Relaxed structures: Fe7Al

Biaxial strain was applied to Fe7Al in the (001) plane. Positive strain is tensile. The atoms and the rest of the lattice relaxed, so that the only stress is the imposed one.

Fe7Al (I4/mmm), spin-polarized, relaxed in LDA (our DFT code):
{"group": "I4/mmm", "cell": {"a": 3.9, "c": 11.111}, "sites": [["Al", "2b", 0, 0, 0.5], ["Fe", "2a", 0, 0, 0], ["Fe", "4e", 0, 0, 0.2511], ["Fe", "8g", 0, 0.5, 0.13]]}

Fe7Al (I4/mmm), spin-polarized, relaxed in r2SCAN (our DFT code) (doubtful):
{"group": "I4/mmm", "cell": {"a": 4.067, "c": 11.487}, "sites": [["Al", "2b", 0, 0, 0.5], ["Fe", "2a", 0, 0, 0], ["Fe", "4e", 0, 0, 0.2522], ["Fe", "8g", 0, 0.5, 0.1286]]}

Fe7Al (I4/mmm), +1.2% biaxial strain in the (001) plane, spin-polarized, relaxed in PBEsol (VASP):
{"group": "I4/mmm", "cell": {"a": 4.003, "c": 11.163}, "sites": [["Al", "2b", 0, 0, 0.5], ["Fe", "2a", 0, 0, 0], ["Fe", "4e", 0, 0, 0.2514], ["Fe", "8g", 0, 0.5, 0.1301]]}

Fe7Al (I4/mmm), +1.2% biaxial strain in the (001) plane, spin-polarized, relaxed in LDA (our DFT code):
{"group": "I4/mmm", "cell": {"a": 3.948, "c": 10.952}, "sites": [["Al", "2b", 0, 0, 0.5], ["Fe", "2a", 0, 0, 0], ["Fe", "4e", 0, 0, 0.2512], ["Fe", "8g", 0, 0.5, 0.13]]}

Fe7Al (I4/mmm), +1.2% biaxial strain in the (001) plane, spin-polarized, relaxed in r2SCAN (our DFT code):
{"group": "I4/mmm", "cell": {"a": 4.116, "c": 11.332}, "sites": [["Al", "2b", 0, 0, 0.5], ["Fe", "2a", 0, 0, 0], ["Fe", "4e", 0, 0, 0.2522], ["Fe", "8g", 0, 0.5, 0.1286]]}

Fe7Al (I4/mmm), +2.4% biaxial strain in the (001) plane, spin-polarized, relaxed in PBEsol (VASP):
{"group": "I4/mmm", "cell": {"a": 4.051, "c": 11.041}, "sites": [["Al", "2b", 0, 0, 0.5], ["Fe", "2a", 0, 0, 0], ["Fe", "4e", 0, 0, 0.2515], ["Fe", "8g", 0, 0.5, 0.1295]]}

Fe7Al (I4/mmm), +2.4% biaxial strain in the (001) plane, spin-polarized, relaxed in LDA (our DFT code):
{"group": "I4/mmm", "cell": {"a": 3.994, "c": 10.802}, "sites": [["Al", "2b", 0, 0, 0.5], ["Fe", "2a", 0, 0, 0], ["Fe", "4e", 0, 0, 0.2513], ["Fe", "8g", 0, 0.5, 0.1301]]}

Fe7Al (I4/mmm), +2.4% biaxial strain in the (001) plane, spin-polarized, relaxed in r2SCAN (our DFT code):
{"group": "I4/mmm", "cell": {"a": 4.165, "c": 11.194}, "sites": [["Al", "2b", 0, 0, 0.5], ["Fe", "2a", 0, 0, 0], ["Fe", "4e", 0, 0, 0.2522], ["Fe", "8g", 0, 0.5, 0.1287]]}

Fe7Al (I4/mmm), +3.6% biaxial strain in the (001) plane, spin-polarized, relaxed in PBEsol (VASP):
{"group": "I4/mmm", "cell": {"a": 4.098, "c": 10.905}, "sites": [["Al", "2b", 0, 0, 0.5], ["Fe", "2a", 0, 0, 0], ["Fe", "4e", 0, 0, 0.2517], ["Fe", "8g", 0, 0.5, 0.1288]]}

Fe7Al (I4/mmm), +3.6% biaxial strain in the (001) plane, spin-polarized, relaxed in LDA (our DFT code):
{"group": "I4/mmm", "cell": {"a": 4.041, "c": 10.657}, "sites": [["Al", "2b", 0, 0, 0.5], ["Fe", "2a", 0, 0, 0], ["Fe", "4e", 0, 0, 0.2514], ["Fe", "8g", 0, 0.5, 0.1301]]}

Fe7Al (I4/mmm), +3.6% biaxial strain in the (001) plane, spin-polarized, relaxed in r2SCAN (our DFT code):
{"group": "I4/mmm", "cell": {"a": 4.214, "c": 11.061}, "sites": [["Al", "2b", 0, 0, 0.5], ["Fe", "2a", 0, 0, 0], ["Fe", "4e", 0, 0, 0.252], ["Fe", "8g", 0, 0.5, 0.1288]]}

Fe7Al (I4/mmm), +3.6% biaxial strain in the (001) plane, other dimensions held, spin-polarized, relaxed in PBEsol (VASP):
{"group": "I4/mmm", "cell": {"a": 4.098, "c": 11.317}, "sites": [["Al", "2b", 0, 0, 0.5], ["Fe", "2a", 0, 0, 0], ["Fe", "4e", 0, 0, 0.2518], ["Fe", "8g", 0, 0.5, 0.1295]]}

Fe7Al (I4/mmm), +3.6% biaxial strain in the (001) plane, other dimensions held, spin-polarized, relaxed in LDA (our DFT code):
{"group": "I4/mmm", "cell": {"a": 4.041, "c": 11.112}, "sites": [["Al", "2b", 0, 0, 0.5], ["Fe", "2a", 0, 0, 0], ["Fe", "4e", 0, 0, 0.2515], ["Fe", "8g", 0, 0.5, 0.1308]]}

Fe7Al (I4/mmm), +3.6% biaxial strain in the (001) plane, other dimensions held, spin-polarized, relaxed in r2SCAN (our DFT code):
{"group": "I4/mmm", "cell": {"a": 4.214, "c": 11.482}, "sites": [["Al", "2b", 0, 0, 0.5], ["Fe", "2a", 0, 0, 0], ["Fe", "4e", 0, 0, 0.2518], ["Fe", "8g", 0, 0.5, 0.1291]]}
